Relaxed structures: MnFe2PtNi2

Biaxial strain was applied to MnFe2PtNi2 in the (001) plane. Positive strain is tensile. The atoms and the rest of the lattice relaxed, so that the only stress is the imposed one.

MnFe2PtNi2 (P4mm), -1% biaxial strain in the (001) plane, spin-polarized, relaxed in PBEsol (doubtful):
{"group": "P4mm", "cell": {"a": 2.591, "c": 21.124}, "sites": [["Fe", "1a", 0, 0, 0.008], ["Fe", "1a", 0, 0, 0.1667], ["Fe", "1a", 0, 0, 0.508], ["Fe", "1a", 0, 0, 0.6664], ["Mn", "1a", 0, 0, 0.3259], ["Mn", "1a", 0, 0, 0.8257], ["Ni", "1b", 0.5, 0.5, 0.0871], ["Ni", "1b", 0.5, 0.5, 0.2454], ["Ni", "1b", 0.5, 0.5, 0.5869], ["Ni", "1b", 0.5, 0.5, 0.7451], ["Pt", "1b", 0.5, 0.5, 0.4175], ["Pt", "1b", 0.5, 0.5, 0.9173]]}

MnFe2PtNi2 (P4mm), +1% biaxial strain in the (001) plane, spin-polarized, relaxed in PBEsol (doubtful):
{"group": "P4mm", "cell": {"a": 2.643, "c": 10.345}, "sites": [["Fe", "1a", 0, 0, 0.017], ["Fe", "1a", 0, 0, 0.3327], ["Mn", "1a", 0, 0, 0.6498], ["Ni", "1b", 0.5, 0.5, 0.1754], ["Ni", "1b", 0.5, 0.5, 0.4889], ["Pt", "1b", 0.5, 0.5, 0.8362]]}

MnFe2PtNi2 (P4mm), +2% biaxial strain in the (001) plane, spin-polarized, relaxed in PBEsol (doubtful):
{"group": "P4mm", "cell": {"a": 2.669, "c": 10.223}, "sites": [["Fe", "1a", 0, 0, 0.0175], ["Fe", "1a", 0, 0, 0.3326], ["Mn", "1a", 0, 0, 0.6493], ["Ni", "1b", 0.5, 0.5, 0.1763], ["Ni", "1b", 0.5, 0.5, 0.4879], ["Pt", "1b", 0.5, 0.5, 0.8364]]}

MnFe2PtNi2 (P4mm), +2% biaxial strain in the (001) plane, other dimensions held, spin-polarized, relaxed in PBEsol (doubtful):
{"group": "P4mm", "cell": {"a": 2.669, "c": 10.459}, "sites": [["Fe", "1a", 0, 0, 0.0166], ["Fe", "1a", 0, 0, 0.3326], ["Mn", "1a", 0, 0, 0.6501], ["Ni", "1b", 0.5, 0.5, 0.1755], ["Ni", "1b", 0.5, 0.5, 0.4887], ["Pt", "1b", 0.5, 0.5, 0.8365]]}
